Relaxed structures: ZrMo3S8

In ZrMo3S8, one S atom in 16 (site 2 of 4) was replaced by P or Cl. All runs used one cell of 24 atoms, in which the atoms and the lattice relaxed.

ZrMo3S8 (Imm2), relaxed in rVV10:
{"group": "Imm2", "cell": {"a": 3.298, "b": 24.575, "c": 5.757}, "sites": [["Mo", "2a", 0, 0, 0.663], ["Mo", "4d", 0, 0.2499, 0.3333], ["S", "4d", 0, 0.0674, 0.3447], ["S", "4d", 0, 0.1872, 0.6665], ["S", "4d", 0, 0.3128, 0.6659], ["S", "4d", 0, 0.4365, 0.3184], ["Zr", "2b", 0, 0.5, 0.6794]]}

P substituting for S (site 2 of 4) in ZrMo3S8 (Imm2), 1 in 16, relaxed in r2SCAN+D3(BJ):
24
Lattice="-6.4972 -0.0002 0.0002 3.2484 -0.005 5.6768 -1.6238 12.2353 -2.8492" pbc="T T T"
Mo -4.872 6.113 -0.976
Mo -1.624 6.107 -0.974
S -4.863 10.705 -1.048
S -1.634 10.707 -1.046
Mo -1.624 0.012 0.924
Mo -4.873 0.062 0.894
S -4.872 4.581 0.906
S -1.624 4.585 0.917
S -4.873 7.63 0.916
S -1.624 7.63 0.916
Zr -4.874 12.194 1.026
Zr -1.624 12.198 1.027
S -3.213 1.548 1.868
S -0.036 1.549 1.867
Mo -3.248 6.106 1.864
Mo 0 6.105 1.863
S -0.001 10.58 1.95
S -3.248 10.574 1.977
S -3.244 4.583 3.753
S -0.004 4.583 3.753
S -3.25 7.628 3.757
S 0.002 7.628 3.753
S 1.625 1.643 4.801
P -1.626 1.706 4.922

P substituting for S (site 2 of 4) in ZrMo3S8 (Imm2), 1 in 16, relaxed in rVV10:
24
Lattice="-6.587 0.0004 -0.0001 3.2936 -0.0018 5.752 -1.6474 12.3222 -2.8793" pbc="T T T"
S -4.932 10.766 -1.054
S -1.655 10.766 -1.055
Mo -4.941 6.161 -0.984
Mo -1.648 6.155 -0.982
Mo -1.647 0.011 0.944
Mo -4.939 0.066 0.91
S -4.941 4.608 0.924
S -1.648 4.61 0.936
S -4.941 7.702 0.933
S -1.648 7.702 0.932
Zr -4.942 12.275 1.038
Zr -1.645 12.274 1.038
S -3.255 1.572 1.898
S -0.037 1.571 1.897
Mo -3.294 6.156 1.894
Mo -0.002 6.155 1.893
S -3.293 10.644 2.005
S 0 10.642 1.979
S -3.29 4.61 3.81
S -0.005 4.61 3.809
S -3.296 7.702 3.811
S 0.001 7.702 3.808
S 1.647 1.661 4.856
P -1.646 1.726 4.982

Cl substituting for S (site 2 of 4) in ZrMo3S8 (Imm2), 1 in 16, relaxed in r2SCAN+D3(BJ):
24
Lattice="-6.4913 0.0001 0 3.2457 0.0081 5.6777 -1.6229 12.2812 -2.8215" pbc="T T T"
Mo -6.492 12.266 -1.869
Mo -3.246 12.259 -1.897
S -4.876 10.719 -1.009
S -1.616 10.719 -1.009
Mo -4.869 6.153 -0.938
Mo -1.623 6.152 -0.938
S -4.868 7.678 0.949
S -1.624 7.679 0.949
S -4.869 4.633 0.956
S -1.622 4.629 0.954
Zr -4.89 12.255 1.016
Zr -1.602 12.255 1.016
S -3.236 1.529 1.822
S -0.01 1.529 1.822
Mo -3.245 6.156 1.9
Mo -0.001 6.157 1.9
S 0 10.636 1.958
S -3.246 10.685 1.977
S -3.247 4.636 3.791
S 0.001 4.637 3.791
S -3.246 7.683 3.787
S 0 7.683 3.789
S 1.623 1.62 4.795
Cl -1.623 1.697 4.795

Cl substituting for S (site 2 of 4) in ZrMo3S8 (Imm2), 1 in 16, relaxed in rVV10:
24
Lattice="-6.5835 -0.0001 0 3.2917 0.0096 5.7523 -1.6456 12.3424 -2.8556" pbc="T T T"
Mo -6.583 12.33 -1.882
Mo -3.291 12.322 -1.919
S -4.941 10.755 -1.02
S -1.641 10.755 -1.02
Mo -4.938 6.181 -0.946
Mo -1.646 6.181 -0.945
S -4.938 4.639 0.975
S -1.645 4.635 0.972
S -4.937 7.73 0.967
S -1.647 7.731 0.966
Zr -4.966 12.318 1.02
Zr -1.617 12.318 1.02
S -3.28 1.557 1.845
S -0.012 1.557 1.845
Mo -3.291 6.185 1.93
Mo -0.001 6.187 1.93
S -3.291 10.74 2.001
S 0 10.677 1.982
S -3.293 4.643 3.846
S 0.001 4.644 3.846
S -3.292 7.736 3.842
S 0 7.735 3.844
S 1.646 1.644 4.853
Cl -1.646 1.718 4.85
